Relaxed structures: PbSnSeTe

In PbSnSeTe, one Te atom in 7 was replaced by Br, Sb or Bi. All runs used one cell of 28 atoms, in which the atoms and the lattice relaxed.

Sb substituting for Te in PbSnSeTe (R3m), 1 in 7, relaxed in PBEsol (VASP) (doubtful: the cells may differ in a second way, such as a distortion that only some of them made, so their differences needn't come from the stated change):
{"group": "R3", "cell": {"a": 11.561, "c": 21.478}, "sites": [["Pb", "3a", 0, 0, 0.3162], ["Pb", "9b", 0.0457, 0.2306, 0.9839], ["Pb", "9b", 0.1426, 0.7153, 0.3154], ["Sb", "3a", 0, 0, 0.0743], ["Se", "3a", 0, 0, 0.5692], ["Se", "9b", 0.0494, 0.2369, 0.2355], ["Se", "9b", 0.1455, 0.7172, 0.5692], ["Sn", "3a", 0, 0, 0.8268], ["Sn", "9b", 0.0491, 0.2398, 0.4938], ["Sn", "9b", 0.149, 0.7108, 0.8245], ["Te", "9b", 0.0467, 0.2374, 0.7408], ["Te", "9b", 0.1424, 0.713, 0.0749]]}
